Computed properties of MnCoGe2 (C2/m)

The starting structure is that of CoGe (C2/m), with half of the Co replaced by Mn in one ordered arrangement.

GPAW relaxed the cell in PBEsol, with GPAW's PBE PAW data sets, plane waves to 650 eV, Gaussian smearing of 0.1 eV. That geometry also served for all-electron LDA (FLEUR). A copy was also relaxed with the machine-learned potential MACE-MPA-0.

Computing times, on virtual CPUs of a shared server
Method | k-points | One run
PBEsol (GPAW) | 10×10×8 | 11 min on 8 CPUs
LDA (FLEUR) | 10×10×8 | not given
MACE-MPA-0 | n/a | under 1 s on 1 CPU
One run is the wall time to compute the 8-atom cell from scratch, at fixed geometry with those k-points, plus any analysis of its bands, orbitals and charges, which differs between methods.

The density of states is a broadened average over interpolated bands, and can be 20% or more from the value at the Fermi level itself. The formation energy's elemental references include antiferromagnetic fcc Mn. Bulk MnCoGe2 was computed with parallel spins. At its relaxed geometry under PBEsol, one antiparallel start ends about 15 meV per magnetic atom higher, and no other order was tried.

data_MnCoGe2
_symmetry_space_group_name_H-M 'C2/m'
_symmetry_Int_Tables_number 12
_cell_length_a 11.484
_cell_length_b 3.835
_cell_length_c 4.901
_cell_angle_alpha 90
_cell_angle_beta 104.79
_cell_angle_gamma 90
loop_
_atom_site_label
_atom_site_fract_x
_atom_site_fract_y
_atom_site_fract_z
Mn1 0.2113 0 0.3746
Co1 0 0 0
Co2 0 0 0.5
Ge1 0.817 0 0.1473
Ge2 0.566 0 0.2985

Property | PBEsol | MACE-MPA-0 | LDA
Formation energy (eV/atom) | −0.233 | −0.180 | n/a
Spin moment per atom (μB) | 0.18 | n/a | 0.12
Volume per atom (Å³) | 13.04 | 13.64 | n/a
Bulk modulus (GPa) | n/a | 94 | n/a
Density of states at E_F (states/eV per atom) | 0.65 | n/a | 0.73

It has no band gap in PBEsol, and the states at the Fermi level are mainly Mn d and Co d.

A sample of this composition has been made, with a cell that fits P213 (Valkovskiy et al., 2016).

At 0 K, MACE-MPA-0 finds no imaginary vibration in a supercell of 64 atoms.